Relaxed structures: Ga2AlP3

In Ga2AlP3, every P atom was replaced by As or Sb. Each began in the structure of Ga2AlP3, and the atoms and the lattice relaxed within its symmetry.

Ga2AlAs3 (P3m1), held on the lattice of Ga2AlP3, relaxed in r2SCAN (VASP):
{"group": "P3m1", "cell": {"a": 3.86, "c": 9.449}, "sites": [["Al", "1a", 0, 0, 0.0005], ["As", "1a", 0, 0, 0.7501], ["As", "1b", "1/3", "2/3", 0.083], ["As", "1c", "2/3", "1/3", 0.4166], ["Ga", "1b", "1/3", "2/3", 0.3335], ["Ga", "1c", "2/3", "1/3", 0.6663]]}

Ga2AlAs3 (P3m1), held on the lattice of Ga2AlP3, relaxed in LDA (GPAW):
{"group": "P3m1", "cell": {"a": 3.845, "c": 9.411}, "sites": [["Al", "1a", 0, 0, 0.0006], ["As", "1a", 0, 0, 0.7506], ["As", "1b", "1/3", "2/3", 0.0825], ["As", "1c", "2/3", "1/3", 0.4166], ["Ga", "1b", "1/3", "2/3", 0.3332], ["Ga", "1c", "2/3", "1/3", 0.6665]]}
